Relaxed structures: Ga2Al3Sb5

In Ga2Al3Sb5 at 6 GPa, every Sb atom was replaced by N or As. Each began in the structure of Ga2Al3Sb5, and the atoms and the lattice relaxed at 6 GPa within its symmetry.

Ga2Al3Sb5 (I-4m2), at 6 GPa, relaxed in TPSS (VASP):
{"group": "I-4m2", "cell": {"a": 4.255, "c": 29.8}, "sites": [["Al", "2b", 0, 0, 0.5], ["Al", "4e", 0, 0, 0.1007], ["Ga", "4e", 0, 0, 0.2994], ["Sb", "2d", 0, 0.5, 0.75], ["Sb", "4f", 0, 0.5, 0.1509], ["Sb", "4f", 0, 0.5, 0.5504]]}

Ga2Al3N5 (I-4m2), at 6 GPa, relaxed in TPSS (VASP):
{"group": "I-4m2", "cell": {"a": 3.115, "c": 21.945}, "sites": [["Al", "2b", 0, 0, 0.5], ["Al", "4e", 0, 0, 0.0972], ["Ga", "4e", 0, 0, 0.3022], ["N", "2d", 0, 0.5, 0.75], ["N", "4f", 0, 0.5, 0.1452], ["N", "4f", 0, 0.5, 0.5487]]}

Ga2Al3As5 (I-4m2), at 6 GPa, relaxed in TPSS (VASP):
{"group": "I-4m2", "cell": {"a": 3.942, "c": 27.777}, "sites": [["Al", "2a", 0, 0, 0], ["Al", "4e", 0, 0, 0.3999], ["As", "2c", 0, 0.5, 0.25], ["As", "4f", 0, 0.5, 0.0501], ["As", "4f", 0, 0.5, 0.6499], ["Ga", "4e", 0, 0, 0.2001]]}
